Relaxed structures: Hf5CN4

A uniaxial stress strained Hf5CN4 along [010]. Positive strain is tensile. Indices refer to the conventional cell of the ordered crystal (C2/m). On the cubic axes of the simpler crystal in which C and N aren't told apart, [010] is of the type <110>. The atoms and the rest of the lattice relaxed, so that the only stress is the imposed one.

Hf5CN4 (C2/m), -0.5% uniaxial strain along [010], relaxed in PBE (VASP):
{"group": "C2/m", "cell": {"a": 10.709, "b": 3.208, "c": 7.911, "beta": 119.57}, "sites": [["C", "2d", 0, 0.5, 0.5], ["Hf", "2b", 0, 0.5, 0], ["Hf", "4i", 0.1002, 0, 0.4041], ["Hf", "4i", 0.1955, 0.5, 0.7967], ["N", "4i", 0.0994, 0, 0.9021], ["N", "4i", 0.1987, 0.5, 0.2947]]}

Hf5CN4 (C2/m), -1% uniaxial strain along [010], relaxed in PBE (VASP):
{"group": "C2/m", "cell": {"a": 10.727, "b": 3.191, "c": 7.923, "beta": 119.64}, "sites": [["C", "2d", 0, 0.5, 0.5], ["Hf", "2b", 0, 0.5, 0], ["Hf", "4i", 0.1002, 0, 0.4041], ["Hf", "4i", 0.1955, 0.5, 0.7966], ["N", "4i", 0.0995, 0, 0.9021], ["N", "4i", 0.1986, 0.5, 0.2947]]}

Hf5CN4 (C2/m), -1.5% uniaxial strain along [010], relaxed in PBE (VASP):
{"group": "C2/m", "cell": {"a": 10.746, "b": 3.175, "c": 7.935, "beta": 119.71}, "sites": [["C", "2d", 0, 0.5, 0.5], ["Hf", "2b", 0, 0.5, 0], ["Hf", "4i", 0.1002, 0, 0.4041], ["Hf", "4i", 0.1954, 0.5, 0.7966], ["N", "4i", 0.0995, 0, 0.9021], ["N", "4i", 0.1986, 0.5, 0.2947]]}

Hf5CN4 (C2/m), -1.5% uniaxial strain along [010], other dimensions held, relaxed in PBE (VASP):
{"group": "C2/m", "cell": {"a": 10.691, "b": 3.175, "c": 7.899, "beta": 119.5}, "sites": [["C", "2d", 0, 0.5, 0.5], ["Hf", "2b", 0, 0.5, 0], ["Hf", "4i", 0.1003, 0, 0.4039], ["Hf", "4i", 0.1954, 0.5, 0.7965], ["N", "4i", 0.0995, 0, 0.9021], ["N", "4i", 0.1986, 0.5, 0.2947]]}
